Relaxed structures: CaScZn4

In CaScZn4, one Zn atom in 16 was replaced by Al, Ag or Hg. All runs used one cell of 24 atoms, in which the atoms and the lattice relaxed.

CaScZn4 (F-43m), relaxed in r2SCAN+D3(BJ)-ATM+SOC:
{"group": "F-43m", "cell": {"a": 7.499}, "sites": [["Ca", "4a", 0, 0, 0], ["Sc", "4d", 0.25, 0.25, 0.75], ["Zn", "16e", 0.124, 0.124, 0.376]]}

CaScZn4 (F-43m), relaxed in HSE12s:
{"group": "F-43m", "cell": {"a": 7.685}, "sites": [["Ca", "4a", 0, 0, 0], ["Sc", "4d", 0.25, 0.25, 0.75], ["Zn", "16e", 0.124, 0.124, 0.376]]}

Al substituting for Zn in CaScZn4 (F-43m), 1 in 16, relaxed in r2SCAN:
{"group": "R3m", "cell": {"a": 10.679, "c": 13.091}, "sites": [["Al", "3a", 0, 0, 0.3758], ["Ca", "3a", 0, 0, 0.0007], ["Ca", "9b", 0.1673, 0.3345, 0.3332], ["Sc", "3a", 0, 0, 0.7495], ["Sc", "9b", 0.1676, 0.3351, 0.0828], ["Zn", "9b", 0.0833, 0.1666, 0.5422], ["Zn", "9b", 0.1667, 0.3334, 0.7095], ["Zn", "9b", 0.1693, 0.0847, 0.2077], ["Zn", "18c", 0.0012, 0.2499, 0.8746]]}

Al substituting for Zn in CaScZn4 (F-43m), 1 in 16, relaxed in PBEsol:
{"group": "R3m", "cell": {"a": 10.604, "c": 12.991}, "sites": [["Al", "3a", 0, 0, 0.3759], ["Ca", "3a", 0, 0, 0.0005], ["Ca", "9b", 0.1672, 0.3344, 0.3332], ["Sc", "3a", 0, 0, 0.7496], ["Sc", "9b", 0.1674, 0.3348, 0.0829], ["Zn", "9b", 0.0834, 0.1668, 0.5425], ["Zn", "9b", 0.1667, 0.3334, 0.7094], ["Zn", "9b", 0.1694, 0.0847, 0.2073], ["Zn", "18c", 0.0012, 0.2499, 0.8747]]}

Al substituting for Zn in CaScZn4 (F-43m), 1 in 16, relaxed in r2SCAN+D3(BJ)-ATM+SOC:
{"group": "R3m", "cell": {"a": 10.621, "c": 13.017}, "sites": [["Al", "3a", 0, 0, 0.3759], ["Ca", "3a", 0, 0, 0.0006], ["Ca", "9b", 0.1673, 0.3346, 0.3332], ["Sc", "3a", 0, 0, 0.7494], ["Sc", "9b", 0.1675, 0.3349, 0.0829], ["Zn", "9b", 0.0833, 0.1666, 0.5423], ["Zn", "9b", 0.1667, 0.3334, 0.7094], ["Zn", "9b", 0.1692, 0.0846, 0.2076], ["Zn", "18c", 0.0011, 0.2499, 0.8747]]}

Al substituting for Zn in CaScZn4 (F-43m), 1 in 16, relaxed in HSE06:
{"group": "R3m", "cell": {"a": 10.809, "c": 13.293}, "sites": [["Al", "3a", 0, 0, 0.3758], ["Ca", "3a", 0, 0, 0.001], ["Ca", "9b", 0.167, 0.334, 0.3332], ["Sc", "3a", 0, 0, 0.7496], ["Sc", "9b", 0.168, 0.336, 0.0826], ["Zn", "9b", 0.0001, 0.5, 0.3763], ["Zn", "9b", 0.0831, 0.1662, 0.5421], ["Zn", "9b", 0.169, 0.0845, 0.2079], ["Zn", "18c", 0.0011, 0.25, 0.8746]]}

Al substituting for Zn in CaScZn4 (F-43m), 1 in 16, relaxed in HSE12s:
{"group": "R3m", "cell": {"a": 10.861, "c": 13.365}, "sites": [["Al", "3a", 0, 0, 0.3758], ["Ca", "3a", 0, 0, 0.001], ["Ca", "9b", 0.1669, 0.3339, 0.3332], ["Sc", "3a", 0, 0, 0.7498], ["Sc", "9b", 0.1681, 0.3362, 0.0825], ["Zn", "9b", 0.0001, 0.5, 0.3762], ["Zn", "9b", 0.0831, 0.1662, 0.542], ["Zn", "9b", 0.1688, 0.0844, 0.208], ["Zn", "18c", 0.0011, 0.2501, 0.8746]]}

Ag substituting for Zn in CaScZn4 (F-43m), 1 in 16, relaxed in r2SCAN:
{"group": "R3m", "cell": {"a": 10.677, "c": 13.143}, "sites": [["Ag", "3a", 0, 0, 0.3751], ["Ca", "3a", 0, 0, 0.9984], ["Ca", "9b", 0.0001, 0.5, 0.0003], ["Sc", "3a", 0, 0, 0.7511], ["Sc", "9b", 0.0023, 0.5011, 0.7504], ["Zn", "9b", 0.0001, 0.5, 0.376], ["Zn", "9b", 0.0828, 0.1656, 0.5442], ["Zn", "9b", 0.1685, 0.0843, 0.2051], ["Zn", "18c", 0.0012, 0.2506, 0.8746]]}

Ag substituting for Zn in CaScZn4 (F-43m), 1 in 16, relaxed in PBEsol:
{"group": "R3m", "cell": {"a": 10.598, "c": 13.043}, "sites": [["Ag", "3a", 0, 0, 0.3751], ["Ca", "3a", 0, 0, 0.9985], ["Ca", "9b", 0.0001, 0.5001, 0.0002], ["Sc", "3a", 0, 0, 0.751], ["Sc", "9b", 0.0018, 0.5009, 0.7503], ["Zn", "9b", 0, 0.5, 0.376], ["Zn", "9b", 0.0828, 0.1655, 0.5442], ["Zn", "9b", 0.1683, 0.0842, 0.2051], ["Zn", "18c", 0.0012, 0.2505, 0.8746]]}

Ag substituting for Zn in CaScZn4 (F-43m), 1 in 16, relaxed in r2SCAN+D3(BJ)-ATM+SOC:
{"group": "R3m", "cell": {"a": 10.619, "c": 13.073}, "sites": [["Ag", "3a", 0, 0, 0.3751], ["Ca", "3a", 0, 0, 0.9985], ["Ca", "9b", 0, 0.5, 0.0002], ["Sc", "3a", 0, 0, 0.7511], ["Sc", "9b", 0.002, 0.501, 0.7503], ["Zn", "9b", 0.0001, 0.5, 0.376], ["Zn", "9b", 0.0828, 0.1657, 0.5442], ["Zn", "9b", 0.1685, 0.0843, 0.2051], ["Zn", "18c", 0.0011, 0.2505, 0.8746]]}

Ag substituting for Zn in CaScZn4 (F-43m), 1 in 16, relaxed in HSE06:
{"group": "R3m", "cell": {"a": 10.824, "c": 13.317}, "sites": [["Ag", "3a", 0, 0, 0.3751], ["Ca", "3a", 0, 0, 0.9985], ["Ca", "9b", 0.0001, 0.5, 0.0003], ["Sc", "3a", 0, 0, 0.7508], ["Sc", "9b", 0.0023, 0.5012, 0.7504], ["Zn", "9b", 0.0826, 0.1653, 0.5437], ["Zn", "9b", 0.1667, 0.3334, 0.7094], ["Zn", "9b", 0.1682, 0.0841, 0.2056], ["Zn", "18c", 0.0011, 0.2505, 0.8746]]}

Ag substituting for Zn in CaScZn4 (F-43m), 1 in 16, relaxed in HSE12s:
{"group": "R3m", "cell": {"a": 10.879, "c": 13.383}, "sites": [["Ag", "3a", 0, 0, 0.3752], ["Ca", "3a", 0, 0, 0.9985], ["Ca", "9b", 0.0001, 0.5001, 0.0003], ["Sc", "3a", 0, 0, 0.7507], ["Sc", "9b", 0.0027, 0.5014, 0.7505], ["Zn", "9b", 0.0826, 0.1653, 0.5435], ["Zn", "9b", 0.1667, 0.3334, 0.7093], ["Zn", "9b", 0.1679, 0.084, 0.2058], ["Zn", "18c", 0.0011, 0.2506, 0.8746]]}

Hg substituting for Zn in CaScZn4 (F-43m), 1 in 16, relaxed in r2SCAN:
{"group": "R3m", "cell": {"a": 10.696, "c": 13.22}, "sites": [["Ca", "3a", 0, 0, 0.9978], ["Ca", "9b", 0.0001, 0.5, 0.0002], ["Hg", "3a", 0, 0, 0.3762], ["Sc", "3a", 0, 0, 0.7504], ["Sc", "9b", 0.003, 0.5015, 0.7507], ["Zn", "9b", 0.0002, 0.5001, 0.3758], ["Zn", "9b", 0.0841, 0.1681, 0.5473], ["Zn", "9b", 0.1699, 0.085, 0.2021], ["Zn", "18c", 0.0015, 0.2504, 0.8745]]}

Hg substituting for Zn in CaScZn4 (F-43m), 1 in 16, relaxed in PBEsol:
{"group": "R3m", "cell": {"a": 10.617, "c": 13.126}, "sites": [["Ca", "3a", 0, 0, 0.9978], ["Ca", "9b", 0.1667, 0.3334, 0.3336], ["Hg", "3a", 0, 0, 0.3762], ["Sc", "3a", 0, 0, 0.7504], ["Sc", "9b", 0.003, 0.5015, 0.7506], ["Zn", "9b", 0.0002, 0.5001, 0.3758], ["Zn", "9b", 0.0839, 0.1679, 0.5474], ["Zn", "9b", 0.1697, 0.0848, 0.2022], ["Zn", "18c", 0.0014, 0.2504, 0.8745]]}

Hg substituting for Zn in CaScZn4 (F-43m), 1 in 16, relaxed in r2SCAN+D3(BJ)-ATM+SOC:
{"group": "R3m", "cell": {"a": 10.63, "c": 13.147}, "sites": [["Ca", "3a", 0, 0, 0.9978], ["Ca", "9b", 0.0003, 0.5001, 0.0003], ["Hg", "3a", 0, 0, 0.3762], ["Sc", "3a", 0, 0, 0.7502], ["Sc", "9b", 0.0025, 0.5012, 0.7506], ["Zn", "9b", 0.0002, 0.5001, 0.3758], ["Zn", "9b", 0.084, 0.1679, 0.5473], ["Zn", "9b", 0.1695, 0.0848, 0.2022], ["Zn", "18c", 0.0014, 0.2505, 0.8745]]}

Hg substituting for Zn in CaScZn4 (F-43m), 1 in 16, relaxed in HSE06:
{"group": "R3m", "cell": {"a": 10.837, "c": 13.389}, "sites": [["Ca", "3a", 0, 0, 0.9982], ["Ca", "9b", 0.0002, 0.5001, 0.0002], ["Hg", "3a", 0, 0, 0.376], ["Sc", "3a", 0, 0, 0.7504], ["Sc", "9b", 0.002, 0.501, 0.7505], ["Zn", "9b", 0.0001, 0.5, 0.3759], ["Zn", "9b", 0.0838, 0.1675, 0.5465], ["Zn", "9b", 0.1696, 0.0848, 0.2028], ["Zn", "18c", 0.0014, 0.2502, 0.8746]]}

Hg substituting for Zn in CaScZn4 (F-43m), 1 in 16, relaxed in HSE12s:
{"group": "R3m", "cell": {"a": 10.889, "c": 13.456}, "sites": [["Ca", "3a", 0, 0, 0.9983], ["Ca", "9b", 0.0002, 0.5001, 0.0003], ["Hg", "3a", 0, 0, 0.376], ["Sc", "3a", 0, 0, 0.7503], ["Sc", "9b", 0.002, 0.501, 0.7505], ["Zn", "9b", 0.0001, 0.5, 0.3759], ["Zn", "9b", 0.0837, 0.1675, 0.5463], ["Zn", "9b", 0.1693, 0.0847, 0.203], ["Zn", "18c", 0.0014, 0.2502, 0.8746]]}
